Relaxed structures: Mg3ZnO4

In Mg3ZnO4, every Zn atom was replaced by Cd or Hg. Each began in the structure of Mg3ZnO4, and the atoms and the lattice relaxed within its symmetry.

Mg3ZnO4 (P3m1), relaxed in r2SCAN (VASP):
{"group": "P3m1", "cell": {"a": 3.239, "c": 10.409}, "sites": [["Mg", "1a", 0, 0, 0.2216], ["Mg", "1b", "1/3", "2/3", 0.9703], ["Mg", "1c", "2/3", "1/3", 0.4702], ["O", "1a", 0, 0, 0.031], ["O", "1a", 0, 0, 0.527], ["O", "1b", "1/3", "2/3", 0.7811], ["O", "1c", "2/3", "1/3", 0.2811], ["Zn", "1a", 0, 0, 0.7176]]}

Mg3ZnO4 (P3m1), relaxed in PBEsol (VASP):
{"group": "P3m1", "cell": {"a": 3.248, "c": 10.418}, "sites": [["Mg", "1a", 0, 0, 0.2219], ["Mg", "1b", "1/3", "2/3", 0.97], ["Mg", "1c", "2/3", "1/3", 0.4709], ["O", "1a", 0, 0, 0.0309], ["O", "1a", 0, 0, 0.5274], ["O", "1b", "1/3", "2/3", 0.7801], ["O", "1c", "2/3", "1/3", 0.2814], ["Zn", "1a", 0, 0, 0.7175]]}

Mg3ZnO4 (P3m1), relaxed in vdW-DF3-opt1 (Quantum ESPRESSO):
{"group": "P3m1", "cell": {"a": 3.245, "c": 10.405}, "sites": [["Mg", "1a", 0, 0, 0.2219], ["Mg", "1b", "1/3", "2/3", 0.9698], ["Mg", "1c", "2/3", "1/3", 0.4712], ["O", "1a", 0, 0, 0.0307], ["O", "1a", 0, 0, 0.5277], ["O", "1b", "1/3", "2/3", 0.7798], ["O", "1c", "2/3", "1/3", 0.2815], ["Zn", "1a", 0, 0, 0.7175]]}

Mg3ZnO4 (P3m1), relaxed in PBEsol+U (Quantum ESPRESSO):
{"group": "P3m1", "cell": {"a": 3.251, "c": 10.422}, "sites": [["Mg", "1a", 0, 0, 0.2219], ["Mg", "1b", "1/3", "2/3", 0.9703], ["Mg", "1c", "2/3", "1/3", 0.4706], ["O", "1a", 0, 0, 0.0309], ["O", "1a", 0, 0, 0.5268], ["O", "1b", "1/3", "2/3", 0.7806], ["O", "1c", "2/3", "1/3", 0.2812], ["Zn", "1a", 0, 0, 0.7177]]}

Mg3ZnO4 (P3m1), relaxed in WC (SIESTA):
{"group": "P3m1", "cell": {"a": 3.266, "c": 10.451}, "sites": [["Mg", "1a", 0, 0, 0.222], ["Mg", "1b", "1/3", "2/3", 0.9691], ["Mg", "1c", "2/3", "1/3", 0.4721], ["O", "1a", 0, 0, 0.03], ["O", "1a", 0, 0, 0.5284], ["O", "1b", "1/3", "2/3", 0.7787], ["O", "1c", "2/3", "1/3", 0.2818], ["Zn", "1a", 0, 0, 0.7179]]}

Mg3CdO4 (P3m1), relaxed in r2SCAN (VASP):
{"group": "P3m1", "cell": {"a": 3.304, "c": 10.906}, "sites": [["Cd", "1a", 0, 0, 0.712], ["Mg", "1a", 0, 0, 0.2207], ["Mg", "1b", "1/3", "2/3", 0.9826], ["Mg", "1c", "2/3", "1/3", 0.4558], ["O", "1a", 0, 0, 0.0399], ["O", "1a", 0, 0, 0.5085], ["O", "1b", "1/3", "2/3", 0.8039], ["O", "1c", "2/3", "1/3", 0.2765]]}

Mg3CdO4 (P3m1), relaxed in PBEsol (VASP):
{"group": "P3m1", "cell": {"a": 3.312, "c": 10.893}, "sites": [["Cd", "1a", 0, 0, 0.7118], ["Mg", "1a", 0, 0, 0.2211], ["Mg", "1b", "1/3", "2/3", 0.9821], ["Mg", "1c", "2/3", "1/3", 0.4572], ["O", "1a", 0, 0, 0.0394], ["O", "1a", 0, 0, 0.5092], ["O", "1b", "1/3", "2/3", 0.8024], ["O", "1c", "2/3", "1/3", 0.2769]]}

Mg3CdO4 (P3m1), relaxed in vdW-DF3-opt1 (Quantum ESPRESSO):
{"group": "P3m1", "cell": {"a": 3.306, "c": 10.883}, "sites": [["Cd", "1a", 0, 0, 0.7118], ["Mg", "1a", 0, 0, 0.2211], ["Mg", "1b", "1/3", "2/3", 0.9819], ["Mg", "1c", "2/3", "1/3", 0.4574], ["O", "1a", 0, 0, 0.0392], ["O", "1a", 0, 0, 0.5095], ["O", "1b", "1/3", "2/3", 0.8021], ["O", "1c", "2/3", "1/3", 0.277]]}

Mg3CdO4 (P3m1), relaxed in WC (SIESTA):
{"group": "P3m1", "cell": {"a": 3.341, "c": 10.919}, "sites": [["Cd", "1a", 0, 0, 0.7128], ["Mg", "1a", 0, 0, 0.2214], ["Mg", "1b", "1/3", "2/3", 0.9814], ["Mg", "1c", "2/3", "1/3", 0.4582], ["O", "1a", 0, 0, 0.0386], ["O", "1a", 0, 0, 0.5101], ["O", "1b", "1/3", "2/3", 0.8005], ["O", "1c", "2/3", "1/3", 0.277]]}

Mg3HgO4 (P3m1), relaxed in PBEsol (VASP):
{"group": "P3m1", "cell": {"a": 3.303, "c": 11.103}, "sites": [["Hg", "1a", 0, 0, 0.7036], ["Mg", "1a", 0, 0, 0.2216], ["Mg", "1b", "1/3", "2/3", 0.9862], ["Mg", "1c", "2/3", "1/3", 0.4544], ["O", "1a", 0, 0, 0.0439], ["O", "1a", 0, 0, 0.5026], ["O", "1b", "1/3", "2/3", 0.81], ["O", "1c", "2/3", "1/3", 0.2777]]}

Mg3HgO4 (P3m1), relaxed in vdW-DF3-opt1 (Quantum ESPRESSO):
{"group": "P3m1", "cell": {"a": 3.297, "c": 11.104}, "sites": [["Hg", "1a", 0, 0, 0.7036], ["Mg", "1a", 0, 0, 0.2215], ["Mg", "1b", "1/3", "2/3", 0.9861], ["Mg", "1c", "2/3", "1/3", 0.4543], ["O", "1a", 0, 0, 0.0439], ["O", "1a", 0, 0, 0.5028], ["O", "1b", "1/3", "2/3", 0.8101], ["O", "1c", "2/3", "1/3", 0.2778]]}

Mg3HgO4 (P3m1), relaxed in PBEsol+U (Quantum ESPRESSO):
{"group": "P3m1", "cell": {"a": 3.302, "c": 11.101}, "sites": [["Hg", "1a", 0, 0, 0.7034], ["Mg", "1a", 0, 0, 0.2216], ["Mg", "1b", "1/3", "2/3", 0.9859], ["Mg", "1c", "2/3", "1/3", 0.4547], ["O", "1a", 0, 0, 0.0438], ["O", "1a", 0, 0, 0.503], ["O", "1b", "1/3", "2/3", 0.8097], ["O", "1c", "2/3", "1/3", 0.278]]}

Mg3HgO4 (P3m1), relaxed in WC (SIESTA):
{"group": "P3m1", "cell": {"a": 3.328, "c": 11.118}, "sites": [["Hg", "1a", 0, 0, 0.7049], ["Mg", "1a", 0, 0, 0.222], ["Mg", "1b", "1/3", "2/3", 0.9851], ["Mg", "1c", "2/3", "1/3", 0.4556], ["O", "1a", 0, 0, 0.0431], ["O", "1a", 0, 0, 0.5036], ["O", "1b", "1/3", "2/3", 0.8077], ["O", "1c", "2/3", "1/3", 0.278]]}

Mg3CdO4 (P3m1), held on the lattice of Mg3ZnO4, relaxed in r2SCAN (VASP):
{"group": "P3m1", "cell": {"a": 3.239, "c": 10.409}, "sites": [["Cd", "1a", 0, 0, 0.7116], ["Mg", "1a", 0, 0, 0.2232], ["Mg", "1b", "1/3", "2/3", 0.9861], ["Mg", "1c", "2/3", "1/3", 0.4568], ["O", "1a", 0, 0, 0.0391], ["O", "1a", 0, 0, 0.5044], ["O", "1b", "1/3", "2/3", 0.8044], ["O", "1c", "2/3", "1/3", 0.2744]]}

Mg3CdO4 (P3m1), held on the lattice of Mg3ZnO4, relaxed in PBEsol (VASP):
{"group": "P3m1", "cell": {"a": 3.248, "c": 10.418}, "sites": [["Cd", "1a", 0, 0, 0.7113], ["Mg", "1a", 0, 0, 0.2236], ["Mg", "1b", "1/3", "2/3", 0.9855], ["Mg", "1c", "2/3", "1/3", 0.458], ["O", "1a", 0, 0, 0.0387], ["O", "1a", 0, 0, 0.505], ["O", "1b", "1/3", "2/3", 0.803], ["O", "1c", "2/3", "1/3", 0.2748]]}

Mg3CdO4 (P3m1), held on the lattice of Mg3ZnO4, relaxed in vdW-DF3-opt1 (Quantum ESPRESSO):
{"group": "P3m1", "cell": {"a": 3.245, "c": 10.405}, "sites": [["Cd", "1a", 0, 0, 0.7115], ["Mg", "1a", 0, 0, 0.2236], ["Mg", "1b", "1/3", "2/3", 0.9853], ["Mg", "1c", "2/3", "1/3", 0.4583], ["O", "1a", 0, 0, 0.0386], ["O", "1a", 0, 0, 0.5054], ["O", "1b", "1/3", "2/3", 0.8026], ["O", "1c", "2/3", "1/3", 0.2749]]}

Mg3CdO4 (P3m1), held on the lattice of Mg3ZnO4, relaxed in WC (SIESTA):
{"group": "P3m1", "cell": {"a": 3.266, "c": 10.452}, "sites": [["Cd", "1a", 0, 0, 0.7121], ["Mg", "1a", 0, 0, 0.2237], ["Mg", "1b", "1/3", "2/3", 0.9848], ["Mg", "1c", "2/3", "1/3", 0.4588], ["O", "1a", 0, 0, 0.0382], ["O", "1a", 0, 0, 0.5058], ["O", "1b", "1/3", "2/3", 0.8015], ["O", "1c", "2/3", "1/3", 0.275]]}
